Relaxed structures: La2Pd

In La2Pd, a fraction x of the Pd atoms was replaced by Co. Every composition used one cell of 12 atoms with 4 of these sites, and the atoms and the lattice relaxed.

La2Pd (R-3m), relaxed in PBEsol (VASP):
{"group": "R-3m", "cell": {"a": 4.392, "c": 15.983}, "sites": [["La", "6c", 0, 0, 0.2423], ["Pd", "3a", 0, 0, 0]]}

La2Pd (R-3m), relaxed in SOGGA (VASP):
{"group": "R-3m", "cell": {"a": 4.376, "c": 15.723}, "sites": [["La", "6c", 0, 0, 0.241], ["Pd", "3a", 0, 0, 0]]}

La8CoPd3 (R-3m), unstable to distortion according to a learned potential, relaxed in SOGGA (VASP):
{"group": "R-3m", "cell": {"a": 8.622, "c": 15.955}, "sites": [["Co", "3a", 0, 0, 0], ["La", "6c", 0, 0, 0.245], ["La", "18h", 0.0196, 0.5098, 0.7567], ["Pd", "9e", 0, 0.5, 0]]}

La4CoPd (P2/m), relaxed in PBEsol (VASP):
{"group": "P2/m", "cell": {"a": 6.102, "b": 4.212, "c": 7.353, "beta": 113.3}, "sites": [["Co", "1a", 0, 0, 0], ["La", "2m", 0.2468, 0, 0.7764], ["La", "2n", 0.265, 0.5, 0.2389], ["Pd", "1f", 0, 0.5, 0.5]]}

La4CoPd (P2/m), relaxed in SOGGA (VASP):
{"group": "P2/m", "cell": {"a": 5.988, "b": 4.19, "c": 7.369, "beta": 113.93}, "sites": [["Co", "1a", 0, 0, 0], ["La", "2m", 0.2511, 0, 0.7772], ["La", "2n", 0.2688, 0.5, 0.2409], ["Pd", "1f", 0, 0.5, 0.5]]}

La8Co3Pd (R-3m), relaxed in SOGGA (VASP):
{"group": "R-3m", "cell": {"a": 8.279, "c": 16.667}, "sites": [["Co", "9d", 0, 0.5, 0.5], ["La", "6c", 0, 0, 0.2553], ["La", "18h", 0.0199, 0.51, 0.7501], ["Pd", "3b", 0, 0, 0.5]]}

La2Co (R-3m), relaxed in SOGGA (VASP):
{"group": "R-3m", "cell": {"a": 4.039, "c": 17.057}, "sites": [["Co", "3a", 0, 0, 0], ["La", "6c", 0, 0, 0.2507]]}
